Relaxed structures: GaAlO3

Films of GaAlO3 with (100) faces were cut to different thicknesses. Each has the bulk's composition, and bare surfaces. Indices refer to the conventional cell of the ordered crystal (C2/m). The in-plane lattice was held at the bulk's, and all atoms relaxed.

GaAlO3 (C2/m), relaxed in PBEsol (Quantum ESPRESSO):
{"group": "C2/m", "cell": {"a": 12.029, "b": 2.965, "c": 5.732, "beta": 104.17}, "sites": [["Al", "4i", 0.1603, 0.5, 0.3184], ["Ga", "4i", 0.0916, 0, 0.7975], ["O", "4i", 0.0013, 0.5, 0.2588], ["O", "4i", 0.1662, 0, 0.1178], ["O", "4i", 0.1749, 0, 0.5602]]}

The (100) surface of GaAlO3 (C2/m), 5.8 Å film, relaxed in PBEsol (Quantum ESPRESSO):
10
Lattice="5.7316 0.0001 0 -0.0001 2.9647 0 0 0 17.0786" pbc="T T F"
O 1.631 1.482 6.52
O 4.018 1.482 6.52
Al 2.824 0 6.829
Ga 5.69 1.482 7.323
O 5.69 0 8.427
O 2.824 0 8.652
Ga 2.824 1.482 9.756
Al 5.69 0 10.249
O 1.152 1.482 10.558
O 4.497 1.482 10.558

The (100) surface of GaAlO3 (C2/m), 11.7 Å film, relaxed in PBEsol (Quantum ESPRESSO):
20
Lattice="5.7316 0.0001 0 -0.0001 2.9647 0 0 0 22.9069" pbc="T T F"
O 1.62 1.482 6.522
O 4.03 1.482 6.539
Al 2.823 2.964 6.8
Ga 5.696 1.482 7.389
O 5.705 2.964 8.506
O 2.801 2.964 8.611
Ga 2.84 1.482 9.684
Al 5.634 2.964 10.376
O 4.466 1.482 10.514
O 1.207 1.482 10.575
O 0.102 2.964 12.332
O 2.575 2.964 12.393
Al 1.406 1.482 12.531
Ga 4.201 2.964 13.223
O 4.239 1.482 14.296
O 1.336 1.482 14.401
Ga 1.345 2.964 15.518
Al 4.218 1.482 16.107
O 3.01 2.964 16.368
O 5.42 2.964 16.385

The (100) surface of GaAlO3 (C2/m), 17.5 Å film, relaxed in PBEsol (Quantum ESPRESSO):
30
Lattice="5.7316 0.0001 0 -0.0001 2.9647 0 0 0 28.7352" pbc="T T F"
O 1.623 1.482 6.513
O 4.034 1.482 6.534
Al 2.826 2.964 6.791
Ga 5.7 1.482 7.384
O 5.711 2.964 8.503
O 2.799 2.964 8.602
Ga 2.841 1.482 9.672
Al 5.625 2.964 10.377
O 4.467 1.482 10.496
O 1.213 1.482 10.576
O 0.094 2.964 12.331
O 2.595 2.964 12.415
Al 1.416 1.482 12.507
Ga 4.213 2.964 13.285
O 1.311 1.482 14.361
O 4.256 1.482 14.374
Ga 1.353 2.964 15.45
Al 4.15 1.482 16.228
O 2.971 2.964 16.321
O 5.472 2.964 16.404
O 1.099 1.482 18.239
O 4.353 1.482 18.159
Al 5.673 2.964 18.358
Ga 2.725 1.482 19.063
O 2.767 2.964 20.133
O 5.587 2.964 20.233
Ga 5.598 1.482 21.351
Al 2.741 2.964 21.944
O 1.532 1.482 22.201
O 3.943 1.482 22.222
